Magnetic moments of Tm3Mn3C (P21/c)

The starting structure is that of Tb3NTe3 (P21/c), with Tb replaced by Tm, Te replaced by Mn, and N replaced by C.

VASP relaxed the atoms and the lattice in PBE, with PBE PAW potentials (C, Mn_pv, Tm_3), a 520 eV cutoff, Gaussian smearing of 0.1 eV and 4×2×4 k-points along the computed cell's own vectors. The spins are collinear and spin–orbit coupling is left out, so no moment has an orbital part. An atom's moment is the part within a sphere round it, so the atoms' moments needn't add up to the cell's. In a test, such moments on V to Ni lay typically 0.2 to 0.4 μB from measured ordered moments. In a test, a search of spin orders like the one below ended with antiparallel spins for three in four known antiferromagnets, and with parallel ones for seven in eight ferromagnets.

Computing times, on virtual CPUs of a shared server
Method | k-points | Work | Runs | Total CPU time
PBE (VASP) | 4×2×4 | 1 cell of 28 atoms, relaxed | 7 | 18 h
A total includes any relaxation, mostly from another method's geometry, and further runs for band edges, spin states, other properties or references, whose cells and meshes can differ.

The atoms moved far, or the cell changed much in shape, as it relaxed. So its bonds may not be those of the starting structure. The 4f electrons of Tm are frozen in the core, as in Tm³⁺, so no computed moment includes theirs. By Hund's rules the free ion has 7 μB, from spin and orbit together, and a crystal's field can lower that. The PBE formation energy is against the pure elements, each relaxed by the same method, and has no fitted corrections. In a test on known compounds, such values lay typically 0.05 eV per atom from measured enthalpies, and over 0.18 in one case of ten.

Property | Method and value
Net spin moment of the 28-atom cell, without the 4f electrons of Tm | PBE gives 10.33 μB
Formation energy | PBE gives 0.025 eV/atom
Volume | PBE gives 19.15 Å³ per atom

In PBE the state given has antiparallel spins that don't cancel, and no gap or one of under 0.1 eV. Its spins started with sizes of 4 μB on Mn. The crystal was first relaxed from a start with parallel spins, and two other patterns of signs were then tried at that geometry. The first state is the one given. The nearest other had antiparallel spins that cancel, and lay 6 meV per atom of Mn above it. So small a difference leaves the true order open. The relaxation kept the symmetry of the atoms and their starting spins. Any distortions of under 0.02 Å were then averaged out.

As the formation energy is positive, the crystal is unstable against its elements in this method.

The crystal is monoclinic, P21/c (No. 14), with a = 6.799 Å, b = 11.407 Å, c = 7.594 Å, β = 114.4°. These and the sites are of the conventional cell, and the computed one has 28 atoms.

Element | Site | Position | Spin moment in PBE, without the 4f electrons of Tm (μB)
C | 4e | 0.2802, 0.4832, 0.2862 | −0.02
Mn | 4e | 0.2591, 0.4570, 0.0284 | −1.22
Mn | 4e | 0.5664, 0.3839, 0.0329 | 2.03
Mn | 4e | 0.0187, 0.9412, 0.2976 | 2.23
Tm | 4e | 0.3318, 0.9965, 0.1132 | −0.15
Tm | 4e | 0.1866, 0.6876, 0.1868 | −0.17
Tm | 4e | 0.2889, 0.2676, 0.2751 | −0.07